Relaxed structures: Ta3Sn

In Ta3Sn, one Ta atom in 24 was replaced by Cu or La. All runs used one cell of 32 atoms, in which the atoms and the lattice relaxed.

Cu substituting for Ta in Ta3Sn (Pm-3n), 1 in 24, relaxed in r2SCAN:
{"group": "I-4m2", "cell": {"a": 10.56, "c": 10.559}, "sites": [["Cu", "2d", 0, 0.5, 0.75], ["Sn", "8i", 0, 0.2504, 0.3741], ["Sn", "8i", 0, 0.2505, 0.8736], ["Ta", "2a", 0, 0, 0], ["Ta", "2b", 0, 0, 0.5], ["Ta", "2c", 0, 0.5, 0.25], ["Ta", "4e", 0, 0, 0.2489], ["Ta", "4f", 0, 0.5, 0.5002], ["Ta", "16j", 0.1251, 0.2499, 0.1236], ["Ta", "16j", 0.1257, 0.2481, 0.6221]]}

Cu substituting for Ta in Ta3Sn (Pm-3n), 1 in 24, relaxed in PBEsol:
{"group": "I-4m2", "cell": {"a": 10.491, "c": 10.498}, "sites": [["Cu", "2a", 0, 0, 0], ["Sn", "8i", 0, 0.2492, 0.8763], ["Sn", "8i", 0, 0.2497, 0.376], ["Ta", "2b", 0, 0, 0.5], ["Ta", "2c", 0, 0.5, 0.25], ["Ta", "2d", 0, 0.5, 0.75], ["Ta", "4e", 0, 0, 0.25], ["Ta", "4f", 0, 0.5, 0.5014], ["Ta", "16j", 0.1252, 0.2503, 0.6263], ["Ta", "16j", 0.1255, 0.2516, 0.1277]]}

Cu substituting for Ta in Ta3Sn (Pm-3n), 1 in 24, relaxed in HSE06:
{"group": "I-4m2", "cell": {"a": 10.561, "c": 10.553}, "sites": [["Cu", "2d", 0, 0.5, 0.75], ["Sn", "8i", 0, 0.2499, 0.8737], ["Sn", "8i", 0, 0.2502, 0.374], ["Ta", "2a", 0, 0, 0], ["Ta", "2b", 0, 0, 0.5], ["Ta", "2c", 0, 0.5, 0.25], ["Ta", "4e", 0, 0, 0.249], ["Ta", "4f", 0, 0.5, 0.0005], ["Ta", "16j", 0.125, 0.2501, 0.1234], ["Ta", "16j", 0.1259, 0.2478, 0.6216]]}

Cu substituting for Ta in Ta3Sn (Pm-3n), 1 in 24, relaxed in HSEsol:
{"group": "I-4m2", "cell": {"a": 10.474, "c": 10.486}, "sites": [["Cu", "2a", 0, 0, 0], ["Sn", "8i", 0, 0.2498, 0.3757], ["Sn", "8i", 0, 0.25, 0.8762], ["Ta", "2b", 0, 0, 0.5], ["Ta", "2c", 0, 0.5, 0.25], ["Ta", "2d", 0, 0.5, 0.75], ["Ta", "4e", 0, 0, 0.2503], ["Ta", "4f", 0, 0.5, 0.501], ["Ta", "16j", 0.1249, 0.2501, 0.6264], ["Ta", "16j", 0.1259, 0.252, 0.1281]]}

La substituting for Ta in Ta3Sn (Pm-3n), 1 in 24, relaxed in r2SCAN:
{"group": "I-4m2", "cell": {"a": 10.702, "c": 10.61}, "sites": [["La", "2d", 0, 0.5, 0.75], ["Sn", "8i", 0, 0.2402, 0.8766], ["Sn", "8i", 0, 0.2508, 0.3725], ["Ta", "2a", 0, 0, 0], ["Ta", "2b", 0, 0, 0.5], ["Ta", "2c", 0, 0.5, 0.25], ["Ta", "4e", 0, 0, 0.2517], ["Ta", "4f", 0, 0.5, 0.0037], ["Ta", "16j", 0.1249, 0.2515, 0.1269], ["Ta", "16j", 0.1267, 0.2418, 0.6181]]}

La substituting for Ta in Ta3Sn (Pm-3n), 1 in 24, relaxed in PBEsol:
{"group": "I-4m2", "cell": {"a": 10.622, "c": 10.547}, "sites": [["La", "2d", 0, 0.5, 0.75], ["Sn", "8i", 0, 0.2407, 0.8768], ["Sn", "8i", 0, 0.2506, 0.3729], ["Ta", "2a", 0, 0, 0], ["Ta", "2b", 0, 0, 0.5], ["Ta", "2c", 0, 0.5, 0.25], ["Ta", "4e", 0, 0, 0.2517], ["Ta", "4f", 0, 0.5, 0.004], ["Ta", "16j", 0.1248, 0.2512, 0.1266], ["Ta", "16j", 0.1266, 0.2429, 0.6194]]}

La substituting for Ta in Ta3Sn (Pm-3n), 1 in 24, relaxed in HSE06:
{"group": "I-4m2", "cell": {"a": 10.703, "c": 10.607}, "sites": [["La", "2d", 0, 0.5, 0.75], ["Sn", "8i", 0, 0.2402, 0.877], ["Sn", "8i", 0, 0.2513, 0.372], ["Ta", "2a", 0, 0, 0], ["Ta", "2b", 0, 0, 0.5], ["Ta", "2c", 0, 0.5, 0.25], ["Ta", "4e", 0, 0, 0.2513], ["Ta", "4f", 0, 0.5, 0.0031], ["Ta", "16j", 0.1253, 0.2518, 0.1281], ["Ta", "16j", 0.1267, 0.2406, 0.6163]]}

La substituting for Ta in Ta3Sn (Pm-3n), 1 in 24, relaxed in HSEsol:
{"group": "I-4m2", "cell": {"a": 10.621, "c": 10.526}, "sites": [["La", "2d", 0, 0.5, 0.75], ["Sn", "8i", 0, 0.2402, 0.8769], ["Sn", "8i", 0, 0.2511, 0.3724], ["Ta", "2a", 0, 0, 0], ["Ta", "2b", 0, 0, 0.5], ["Ta", "2c", 0, 0.5, 0.25], ["Ta", "4e", 0, 0, 0.2515], ["Ta", "4f", 0, 0.5, 0.003], ["Ta", "16j", 0.1252, 0.2517, 0.1279], ["Ta", "16j", 0.1267, 0.2412, 0.617]]}
